Relaxed structures: CdHg3STe3

In CdHg3STe3, a fraction x of the Hg atoms was replaced by Zn. Every composition used one cell of 8 atoms with 3 of these sites, and the atoms and the lattice relaxed.

CdHg3STe3 (Amm2), relaxed in LDA+U (VASP):
{"group": "Amm2", "cell": {"a": 4.445, "b": 8.905, "c": 12.583}, "sites": [["Cd", "2a", 0, 0, 0.4824], ["Hg", "2a", 0, 0, 0.0034], ["Hg", "4e", 0.5, 0.2343, 0.2571], ["S", "2b", 0.5, 0, 0.3764], ["Te", "2b", 0.5, 0, 0.8742], ["Te", "4d", 0, 0.2443, 0.6247]]}

CdHg3STe3 (Amm2), relaxed in OFR2 (VASP):
{"group": "Amm2", "cell": {"a": 4.492, "b": 9.005, "c": 12.726}, "sites": [["Cd", "2a", 0, 0, 0.4825], ["Hg", "2a", 0, 0, 0.0034], ["Hg", "4e", 0.5, 0.2347, 0.2569], ["S", "2b", 0.5, 0, 0.3767], ["Te", "2b", 0.5, 0, 0.8743], ["Te", "4d", 0, 0.2445, 0.6246]]}

CdZnHg2STe3 (Amm2), relaxed in LDA+U (VASP):
{"group": "Amm2", "cell": {"a": 4.356, "b": 8.737, "c": 12.336}, "sites": [["Cd", "2a", 0, 0, 0.4838], ["Hg", "4e", 0.5, 0.2393, 0.2573], ["S", "2b", 0.5, 0, 0.3764], ["Te", "2b", 0.5, 0, 0.8869], ["Te", "4d", 0, 0.2431, 0.1181], ["Zn", "2a", 0, 0, 0.002]]}

CdZnHg2STe3 (Amm2), relaxed in OFR2 (VASP):
{"group": "Amm2", "cell": {"a": 4.409, "b": 8.832, "c": 12.489}, "sites": [["Cd", "2a", 0, 0, 0.4832], ["Hg", "4e", 0.5, 0.2402, 0.2569], ["S", "2b", 0.5, 0, 0.3763], ["Te", "2b", 0.5, 0, 0.8869], ["Te", "4d", 0, 0.244, 0.1186], ["Zn", "2a", 0, 0, 0.0027]]}

CdZnHg2STe3 (Amm2), relaxed in HISS (our DFT code):
{"group": "Amm2", "cell": {"a": 4.42, "b": 8.844, "c": 12.51}, "sites": [["Cd", "2a", 0, 0, 0.4832], ["Hg", "4e", 0.5, 0.2392, 0.2567], ["S", "2b", 0.5, 0, 0.3756], ["Te", "2b", 0.5, 0, 0.8853], ["Te", "4d", 0, 0.2441, 0.1201], ["Zn", "2a", 0, 0, 0.0024]]}

CdZn2HgSTe3 (Amm2), relaxed in HISS (our DFT code):
{"group": "Amm2", "cell": {"a": 4.357, "b": 8.624, "c": 12.348}, "sites": [["Cd", "2a", 0, 0, 0.4847], ["Hg", "2a", 0, 0, 0.9994], ["S", "2b", 0.5, 0, 0.3661], ["Te", "2b", 0.5, 0, 0.8632], ["Te", "4d", 0, 0.2478, 0.6363], ["Zn", "4e", 0.5, 0.2294, 0.257]]}

CdZn3STe3 (Amm2), relaxed in LDA+U (VASP):
{"group": "Amm2", "cell": {"a": 4.204, "b": 8.343, "c": 11.844}, "sites": [["Cd", "2a", 0, 0, 0.4853], ["S", "2b", 0.5, 0, 0.364], ["Te", "2b", 0.5, 0, 0.8738], ["Te", "4d", 0, 0.2417, 0.1312], ["Zn", "2a", 0, 0, 0.9992], ["Zn", "4e", 0.5, 0.2321, 0.2576]]}

CdZn3STe3 (Amm2), relaxed in OFR2 (VASP):
{"group": "Amm2", "cell": {"a": 4.259, "b": 8.449, "c": 12.009}, "sites": [["Cd", "2a", 0, 0, 0.4848], ["S", "2b", 0.5, 0, 0.3645], ["Te", "2b", 0.5, 0, 0.8745], ["Te", "4d", 0, 0.2429, 0.131], ["Zn", "2a", 0, 0, 0], ["Zn", "4e", 0.5, 0.2333, 0.2571]]}

CdZn3STe3 (Amm2), relaxed in HISS (our DFT code):
{"group": "Amm2", "cell": {"a": 4.283, "b": 8.507, "c": 12.097}, "sites": [["Cd", "2a", 0, 0, 0.4847], ["S", "2b", 0.5, 0, 0.3652], ["Te", "2b", 0.5, 0, 0.8746], ["Te", "4d", 0, 0.2433, 0.1306], ["Zn", "2a", 0, 0, 0.0001], ["Zn", "4e", 0.5, 0.2326, 0.2572]]}
